Relaxed structures: InGa3AlP5

The amount of As in InGa3AlP5 was varied, by putting it in place of one P atom (site 3 of 5) in cells of 50, 20 and 10 atoms. In each cell the atoms and the lattice relaxed.

InGa3AlP5 (Imm2), relaxed in HSE06 (our DFT code):
{"group": "Imm2", "cell": {"a": 3.923, "b": 3.924, "c": 27.833}, "sites": [["Al", "2b", 0, 0.5, 0.0016], ["Ga", "2b", 0, 0.5, 0.1954], ["Ga", "2b", 0, 0.5, 0.4046], ["Ga", "2b", 0, 0.5, 0.5985], ["In", "2b", 0, 0.5, 0.8], ["P", "2a", 0, 0, 0.0498], ["P", "2a", 0, 0, 0.2434], ["P", "2a", 0, 0, 0.4533], ["P", "2a", 0, 0, 0.6469], ["P", "2a", 0, 0, 0.8566]]}

InGa3AlP5 (Imm2), relaxed in LDA (CP2K):
{"group": "Imm2", "cell": {"a": 3.882, "b": 3.883, "c": 27.532}, "sites": [["Al", "2b", 0, 0.5, 0.0016], ["Ga", "2b", 0, 0.5, 0.1953], ["Ga", "2b", 0, 0.5, 0.4046], ["Ga", "2b", 0, 0.5, 0.5986], ["In", "2b", 0, 0.5, 0.7999], ["P", "2a", 0, 0, 0.05], ["P", "2a", 0, 0, 0.2431], ["P", "2a", 0, 0, 0.4532], ["P", "2a", 0, 0, 0.6469], ["P", "2a", 0, 0, 0.8567]]}

As substituting for P (site 3 of 5) in InGa3AlP5 (Imm2), 4% As, relaxed in HSE06 (our DFT code):
50
Lattice="-7.8548 3.9257 0 -3.9274 -7.8514 0 5.8911 1.9628 13.9527" pbc="T T T"
Al -7.856 0.003 0.047
Al 0.001 -0.003 0.047
Al -7.85 -3.921 0.052
Al -3.932 -3.93 0.052
Al -3.927 0 0.059
P -3.929 -5.892 1.395
P -7.853 -1.959 1.395
P -3.927 -1.966 1.396
P -7.855 1.963 1.393
P -3.928 1.966 1.396
Ga -5.89 -5.889 2.749
Ga -9.819 -1.963 2.747
Ga -5.892 -1.962 2.749
Ga -1.964 -1.962 2.747
Ga -5.891 1.962 2.747
P -5.891 -3.926 4.099
P -1.966 -3.924 4.095
P -5.895 -0.001 4.096
P -1.96 0.001 4.096
P -5.888 3.924 4.095
Ga -7.854 -3.925 5.448
Ga -3.928 -3.926 5.448
Ga -7.86 0.004 5.445
Ga -3.927 0 5.437
Ga 0.006 -0.004 5.445
P -7.866 -1.956 6.779
P -3.916 -1.957 6.778
P 0 -1.963 6.791
P -3.938 1.957 6.778
P 0.011 1.956 6.779
In -5.89 -1.918 8.331
In -1.964 1.918 8.331
In -1.964 -1.972 8.371
In 1.964 -1.953 8.371
In 1.964 1.963 8.373
P -5.885 0.012 9.949
P -1.969 -0.012 9.949
As -1.964 3.926 9.947
P -1.943 -3.93 9.953
P 1.943 0.004 9.953
Ga 0.012 -3.925 11.292
Ga -3.927 0 11.289
Ga -0.012 -0.001 11.292
Ga 3.875 0.001 11.326
Ga 0.053 3.925 11.326
P -3.919 -1.955 12.662
P 0 -1.963 12.652
P -3.936 1.955 12.662
P 0.006 1.955 12.663
P 3.922 1.971 12.663

As substituting for P (site 3 of 5) in InGa3AlP5 (Imm2), 4% As, relaxed in PBEsol (our DFT code):
50
Lattice="-7.8232 3.9099 0 -3.9116 -7.8198 0 5.8674 1.955 13.904" pbc="T T T"
Al -7.824 0.003 0.048
Al 0.001 -0.003 0.048
Al -7.818 -3.905 0.054
Al -3.917 -3.915 0.054
Al -3.912 0 0.061
P -3.913 -5.869 1.398
P -7.821 -1.951 1.398
P -3.911 -1.958 1.4
P -7.823 1.955 1.397
P -3.912 1.958 1.4
Ga -5.867 -5.865 2.744
Ga -9.779 -1.955 2.742
Ga -5.868 -1.954 2.744
Ga -1.956 -1.954 2.743
Ga -5.867 1.954 2.743
P -5.867 -3.91 4.087
P -1.959 -3.908 4.083
P -5.871 -0.001 4.084
P -1.952 0.001 4.084
P -5.865 3.908 4.083
Ga -7.822 -3.909 5.428
Ga -3.912 -3.91 5.428
Ga -7.829 0.005 5.425
Ga -3.912 0 5.416
Ga 0.006 -0.005 5.425
P -7.835 -1.948 6.749
P -3.9 -1.949 6.748
P -3.923 1.949 6.748
P 0.012 1.948 6.749
P 0 -1.955 6.762
In -1.956 -1.965 8.34
In -5.867 -1.908 8.298
In 1.956 -1.945 8.34
In -1.957 1.908 8.298
In 1.956 1.955 8.342
P -1.934 -3.915 9.92
P -5.861 0.012 9.915
P -1.962 -0.012 9.915
P 1.934 0.005 9.92
As -1.956 3.91 9.913
Ga 0.013 -3.909 11.249
Ga -3.912 0 11.246
Ga -0.013 -0.001 11.249
Ga 3.857 0.001 11.285
Ga 0.054 3.909 11.285
P 0 -1.955 12.602
P -3.903 -1.946 12.612
P -3.92 1.946 12.612
P 0.006 1.946 12.614
P 3.906 1.964 12.614

As substituting for P (site 3 of 5) in InGa3AlP5 (Imm2), 4% As, relaxed in r2SCAN (our DFT code):
50
Lattice="-7.8433 3.9199 0 -3.9216 -7.8399 0 5.8824 1.96 13.9463" pbc="T T T"
Al -7.844 0.002 0.049
Al 0.001 -0.002 0.049
Al -7.839 -3.915 0.054
Al -3.926 -3.924 0.054
Al -3.922 0 0.061
P -3.923 -5.883 1.399
P -7.842 -1.957 1.399
P -3.921 -1.963 1.401
P -7.843 1.96 1.397
P -3.922 1.963 1.401
Ga -9.804 -1.96 2.748
Ga -1.961 -1.959 2.748
Ga -5.882 1.959 2.748
Ga -5.882 -5.88 2.75
Ga -5.883 -1.959 2.75
P -5.882 -3.92 4.096
P -1.963 -3.918 4.092
P -5.886 -0.001 4.093
P -1.957 0.001 4.093
P -5.88 3.918 4.092
Ga -7.843 -3.92 5.441
Ga -3.922 -3.92 5.441
Ga -7.849 0.004 5.438
Ga -3.922 0 5.43
Ga 0.006 -0.004 5.438
P -7.854 -1.954 6.767
P -3.911 -1.954 6.765
P 0 -1.96 6.779
P -3.933 1.954 6.765
P 0.011 1.954 6.767
In -5.882 -1.914 8.326
In -1.962 1.914 8.326
In -1.961 -1.97 8.366
In 1.961 -1.95 8.366
In 1.961 1.96 8.367
As -1.961 3.92 9.946
P -1.94 -3.924 9.955
P -5.877 0.012 9.95
P -1.967 -0.012 9.95
P 1.94 0.005 9.955
Ga 0.012 -3.919 11.288
Ga -3.922 0 11.285
Ga -0.012 -0.001 11.288
Ga 3.87 0.001 11.321
Ga 0.052 3.919 11.321
P 0 -1.96 12.646
P -3.914 -1.952 12.655
P -3.93 1.952 12.655
P 0.006 1.952 12.657
P 3.916 1.968 12.657

As substituting for P (site 3 of 5) in InGa3AlP5 (Imm2), 4% As, relaxed in r2SCAN+D4 (our DFT code):
50
Lattice="-7.8148 3.9057 0 -3.9074 -7.8113 0 5.8611 1.9528 13.8975" pbc="T T T"
Al -7.816 0.002 0.049
Al 0.001 -0.002 0.049
Al -7.81 -3.901 0.055
Al -3.912 -3.91 0.055
Al -3.907 0 0.061
P -3.909 -5.862 1.395
P -3.907 -1.956 1.396
P -7.813 -1.949 1.395
P -7.815 1.953 1.393
P -3.908 1.956 1.396
Ga -5.86 -5.859 2.74
Ga -9.768 -1.953 2.739
Ga -5.862 -1.952 2.74
Ga -1.954 -1.952 2.739
Ga -5.861 1.952 2.739
P -5.861 -3.906 4.081
P -1.956 -3.904 4.077
P -5.865 -0.001 4.078
P -1.95 0.001 4.078
P -5.858 3.904 4.077
Ga -7.814 -3.905 5.421
Ga -3.908 -3.906 5.421
Ga -7.82 0.004 5.418
Ga -3.907 0 5.41
Ga 0.006 -0.004 5.418
P -7.826 -1.946 6.742
P -3.896 -1.947 6.74
P -3.918 1.947 6.74
P 0.011 1.946 6.742
P 0 -1.953 6.754
In -1.954 -1.963 8.336
In -5.86 -1.907 8.296
In 1.954 -1.943 8.336
In -1.954 1.907 8.296
In 1.954 1.953 8.338
P -1.933 -3.91 9.921
P -5.855 0.012 9.917
P -1.96 -0.012 9.917
P 1.933 0.005 9.921
As -1.954 3.906 9.912
Ga 0.013 -3.905 11.249
Ga -3.907 0 11.247
Ga -0.013 -0.001 11.249
Ga 3.855 0.001 11.283
Ga 0.052 3.905 11.283
P 0 -1.953 12.602
P -3.899 -1.945 12.611
P -3.915 1.945 12.611
P 0.006 1.945 12.613
P 3.902 1.961 12.613

As substituting for P (site 3 of 5) in InGa3AlP5 (Imm2), 4% As, relaxed in LDA (CP2K):
50
Lattice="-7.7699 3.8833 0 -3.885 -7.7666 0 5.8274 1.9417 13.8124" pbc="T T T"
Al -7.771 0.003 0.048
Al 0.001 -0.003 0.048
Al -7.765 -3.878 0.054
Al -3.89 -3.888 0.054
Al -3.885 0 0.06
P -3.887 -5.829 1.385
P -7.768 -1.938 1.385
P -3.884 -1.945 1.387
P -7.77 1.942 1.384
P -3.885 1.945 1.387
Ga -5.827 -5.825 2.725
Ga -9.712 -1.942 2.723
Ga -5.828 -1.941 2.725
Ga -1.943 -1.941 2.723
Ga -5.827 1.941 2.723
P -5.827 -3.883 4.058
P -1.945 -3.881 4.055
P -5.831 -0.001 4.055
P -1.939 0.001 4.055
P -5.824 3.881 4.055
Ga -7.769 -3.883 5.391
Ga -3.886 -3.884 5.391
Ga -7.776 0.005 5.388
Ga -3.885 0 5.38
Ga 0.006 -0.005 5.388
P -7.781 -1.935 6.704
P -3.873 -1.936 6.703
P 0 -1.942 6.716
P -3.896 1.936 6.703
P 0.011 1.935 6.704
In -5.827 -1.894 8.245
In -1.943 1.894 8.245
In -1.943 -1.952 8.286
In 1.943 -1.931 8.286
In 1.942 1.942 8.287
As -1.942 3.883 9.847
P -1.921 -3.888 9.856
P -5.821 0.013 9.852
P -1.949 -0.013 9.852
P 1.921 0.005 9.856
Ga 0.013 -3.883 11.178
Ga -3.885 0 11.175
Ga -0.013 -0.001 11.178
Ga 3.832 0.001 11.212
Ga 0.053 3.883 11.212
P -3.877 -1.933 12.533
P 0 -1.942 12.523
P -3.893 1.933 12.533
P 0.006 1.934 12.535
P 3.879 1.95 12.535

As substituting for P (site 3 of 5) in InGa3AlP5 (Imm2), 10% As, relaxed in HSE06 (our DFT code):
20
Lattice="-3.9385 3.9338 0 -3.9385 -3.9338 0 1.9693 1.9669 13.978" pbc="T T T"
Al -3.939 0.01 0.063
Al -3.938 3.924 0.063
P -3.939 -1.967 1.395
P -3.938 1.967 1.411
Ga -1.973 -1.963 2.752
Ga -1.965 1.963 2.752
P -5.908 0 4.091
P -1.969 0 4.106
Ga -3.948 0.001 5.443
Ga -3.929 3.933 5.443
P -3.939 -1.967 6.776
P -3.938 1.967 6.778
In -1.97 -1.929 8.347
In -1.969 1.929 8.347
P -1.969 0 9.97
As -1.969 3.934 9.967
Ga -3.896 0 11.348
Ga -0.042 0 11.348
P -3.939 1.967 12.701
P 0 1.967 12.702

As substituting for P (site 3 of 5) in InGa3AlP5 (Imm2), 10% As, relaxed in PBEsol (our DFT code):
20
Lattice="-3.9237 3.9187 0 -3.9237 -3.9187 0 1.9618 1.9594 13.9254" pbc="T T T"
Al -3.925 0.011 0.065
Al -3.922 3.908 0.065
P -3.924 -1.959 1.397
P -3.924 1.959 1.416
Ga -1.966 -1.955 2.747
Ga -1.957 1.955 2.747
P -5.886 0 4.076
P -1.962 0 4.093
Ga -3.934 0.002 5.42
Ga -3.913 3.917 5.42
P -3.924 -1.959 6.743
P -3.924 1.959 6.746
In -1.963 -1.92 8.312
In -1.961 1.92 8.312
P -1.962 0 9.935
As -1.962 3.919 9.93
Ga -3.88 0 11.304
Ga -0.044 0 11.304
P -3.924 1.959 12.648
P 0 1.959 12.65

As substituting for P (site 3 of 5) in InGa3AlP5 (Imm2), 10% As, relaxed in r2SCAN (our DFT code):
20
Lattice="-3.9328 3.928 0 -3.9328 -3.928 0 1.9664 1.964 13.9705" pbc="T T T"
Al -3.934 0.009 0.065
Al -3.932 3.919 0.065
P -3.933 -1.964 1.399
P -3.933 1.964 1.415
Ga -1.97 -1.96 2.753
Ga -1.963 1.96 2.753
P -5.899 0 4.088
P -1.966 0 4.103
Ga -3.943 0.001 5.436
Ga -3.923 3.927 5.436
P -3.933 -1.964 6.763
P -3.933 1.964 6.765
In -1.967 -1.926 8.342
In -1.966 1.926 8.342
P -1.966 0 9.972
As -1.966 3.928 9.966
Ga -3.891 0 11.343
Ga -0.041 0 11.343
P -3.933 1.964 12.693
P 0 1.964 12.694

As substituting for P (site 3 of 5) in InGa3AlP5 (Imm2), 10% As, relaxed in r2SCAN+D4 (our DFT code):
20
Lattice="-3.9185 3.9136 0 -3.9185 -3.9136 0 1.9593 1.9568 13.9211" pbc="T T T"
Al -3.92 0.01 0.065
Al -3.917 3.904 0.065
P -3.919 -1.957 1.395
P -3.919 1.957 1.411
Ga -1.963 -1.953 2.744
Ga -1.955 1.953 2.744
P -5.878 0 4.072
P -1.959 0 4.088
Ga -3.928 0.001 5.415
Ga -3.909 3.912 5.415
P -3.919 -1.957 6.738
P -3.919 1.957 6.74
In -1.96 -1.919 8.311
In -1.959 1.919 8.311
P -1.959 0 9.938
As -1.959 3.914 9.931
Ga -3.877 0 11.304
Ga -0.041 0 11.304
P -3.919 1.957 12.649
P 0 1.957 12.65

As substituting for P (site 3 of 5) in InGa3AlP5 (Imm2), 10% As, relaxed in LDA (CP2K):
20
Lattice="-3.897 3.8921 0 -3.897 -3.8921 0 1.9485 1.9461 13.8335" pbc="T T T"
Al -3.898 0.011 0.065
Al -3.896 3.882 0.065
P -3.897 -1.946 1.385
P -3.897 1.946 1.403
Ga -1.953 -1.941 2.728
Ga -1.944 1.941 2.728
P -5.846 0 4.047
P -1.949 0 4.065
Ga -3.908 0.002 5.383
Ga -3.886 3.89 5.383
P -3.897 -1.946 6.697
P -3.897 1.946 6.701
In -1.949 -1.906 8.258
In -1.948 1.906 8.258
P -1.949 0 9.872
As -1.948 3.892 9.864
Ga -3.854 0 11.231
Ga -0.043 0 11.231
P -3.897 1.946 12.569
P 0 1.946 12.57

As substituting for P (site 3 of 5) in InGa3AlP5 (Imm2), 20% As, relaxed in HSE06 (our DFT code):
10
Lattice="3.9566 0 0 0 3.9475 0 -1.9783 -1.9737 14.0225" pbc="T T T"
Al 0 0 0.083
P 0 1.974 1.417
Ga 1.978 1.974 2.76
P 1.978 0 4.102
Ga 0 0 5.44
P 0 1.974 6.77
In 1.978 1.974 8.333
As 1.978 0 10
Ga 0 0 11.423
P 0 1.974 12.773

As substituting for P (site 3 of 5) in InGa3AlP5 (Imm2), 20% As, relaxed in PBEsol (our DFT code):
10
Lattice="3.9431 0 0 0 3.9333 0 -1.9715 -1.9666 13.9639" pbc="T T T"
Al 0 0 0.085
P 0 1.967 1.42
Ga 1.972 1.967 2.754
P 1.972 0 4.086
Ga 0 0 5.414
P 0 1.967 6.734
In 1.972 1.967 8.294
As 1.972 0 9.959
Ga 0 0 11.376
P 0 1.967 12.716

As substituting for P (site 3 of 5) in InGa3AlP5 (Imm2), 20% As, relaxed in r2SCAN (our DFT code):
10
Lattice="3.9509 0 0 0 3.9414 0 -1.9754 -1.9707 14.0137" pbc="T T T"
Al 0 0 0.084
P 0 1.971 1.421
Ga 1.975 1.971 2.761
P 1.975 0 4.098
Ga 0 0 5.433
P 0 1.971 6.757
In 1.975 1.971 8.328
As 1.975 0 9.999
Ga 0 0 11.417
P 0 1.971 12.764

As substituting for P (site 3 of 5) in InGa3AlP5 (Imm2), 20% As, relaxed in r2SCAN+D4 (our DFT code):
10
Lattice="3.9366 0 0 0 3.9269 0 -1.9683 -1.9635 13.9633" pbc="T T T"
Al 0 0 0.085
P 0 1.963 1.417
Ga 1.968 1.963 2.751
P 1.968 0 4.083
Ga 0 0 5.412
P 0 1.963 6.731
In 1.968 1.963 8.297
As 1.968 0 9.964
Ga 0 0 11.377
P 0 1.963 12.719

As substituting for P (site 3 of 5) in InGa3AlP5 (Imm2), 20% As, relaxed in LDA (CP2K):
10
Lattice="3.9159 0 0 0 3.9066 0 -1.958 -1.9533 13.8728" pbc="T T T"
Al 0 0 0.085
P 0 1.953 1.408
Ga 1.958 1.953 2.735
P 1.958 0 4.058
Ga 0 0 5.378
P 0 1.953 6.689
In 1.958 1.953 8.24
As 1.958 0 9.895
Ga 0 0 11.303
P 0 1.953 12.637
